TlInTe3 (R3m)

TlInTe3 was derived from TlInSe3 (R3m; itself made from In2Te3 by substitution) by replacing Se by Te.

How was it computed?
GPAW relaxed the cell in PBE+D3(BJ), with GPAW's PBE PAW data sets, plane waves to 550 eV, Gaussian smearing of 0.1 eV, D3(BJ) dispersion.

Computing times, on virtual CPUs of a shared server
Method | k-points | One run
PBE+D3(BJ) (GPAW) | 10×10×10 | 3.7 min on 8 CPUs
r2SCAN+rVV10 (VASP) | 10×10×10 | not given
One run is the wall time to compute the 5-atom cell from scratch, at fixed geometry with those k-points, plus any analysis of its bands, orbitals and charges, which differs between methods.

A machine-learned potential finds that this structure, once disturbed, distorts and gains at least 9 meV per atom. The density of states is a broadened average over interpolated bands, and can be 20% or more from the value at the Fermi level itself.

Where are the atoms?
Trigonal, R3m (No. 160, hexagonal axes), with a = 4.351 Å, c = 27.633 Å
Te 3a (0, 0, 0.2051), 3a (0, 0, 0.7912), 3a (0, 0, 0.0049)
In 3a (0, 0, 0.4010)
Tl 3a (0, 0, 0.5978)

What does the calculation predict?
Formation energy (eV/atom): PBE+D3(BJ) gives −0.138
Volume per atom (Å³): PBE+D3(BJ) gives 30.20
Density of states at E_F (states/eV per atom): PBE+D3(BJ) gives 0.49

It has no band gap in PBE+D3(BJ), and the states at the Fermi level are mainly Te p.

What is known of its stability?
At 0 K, local-orbital LDA in the program CP2K finds no imaginary vibration at the zone centre.